Relaxed structures: Ta5VPt2

In Ta5VPt2, the spins of the V atoms were started parallel, alternating in sign from one plane of V to the next, or absent. The atoms, the lattice and the sizes of the moments relaxed in each state.

Ta5VPt2 (P-4m2), spins ferromagnetic, relaxed in PBEsol (VASP):
{"group": "P-4m2", "cell": {"a": 5.108, "c": 5.032}, "sites": [["Pt", "2g", 0, 0.5, 0.249], ["Ta", "1c", 0.5, 0.5, 0.5], ["Ta", "4j", 0, 0.25, 0.7533], ["V", "1b", 0.5, 0.5, 0]]}

Ta5VPt2 (P-4m2), spins alternating (001) planes, relaxed in PBEsol (VASP):
{"group": "P-4m2", "cell": {"a": 5.108, "c": 5.031}, "sites": [["Pt", "2g", 0, 0.5, 0.2503], ["Ta", "1d", 0, 0, 0.5], ["Ta", "4k", 0.25, 0.5, 0.754], ["V", "1a", 0, 0, 0]]}

Ta5VPt2 (P-4m2), spins alternating (100) planes, relaxed in PBEsol (VASP):
{"group": "P-4m2", "cell": {"a": 5.108, "c": 5.031}, "sites": [["Pt", "2g", 0, 0.5, 0.2503], ["Ta", "1c", 0.5, 0.5, 0.5], ["Ta", "4j", 0, 0.25, 0.754], ["V", "1b", 0.5, 0.5, 0]]}

Ta5VPt2 (P-4m2), spins alternating (110) planes, relaxed in PBEsol (VASP):
{"group": "P-4m2", "cell": {"a": 5.11, "c": 5.027}, "sites": [["Pt", "2g", 0, 0.5, 0.2501], ["Ta", "1c", 0.5, 0.5, 0.5], ["Ta", "4j", 0, 0.2499, 0.7538], ["V", "1b", 0.5, 0.5, 0]]}

Ta5VPt2 (P-4m2), no spin, relaxed in PBEsol (VASP):
{"group": "P-4m2", "cell": {"a": 5.107, "c": 5.031}, "sites": [["Pt", "2g", 0, 0.5, 0.2498], ["Ta", "1c", 0.5, 0.5, 0.5], ["Ta", "4j", 0, 0.2499, 0.7537], ["V", "1b", 0.5, 0.5, 0]]}
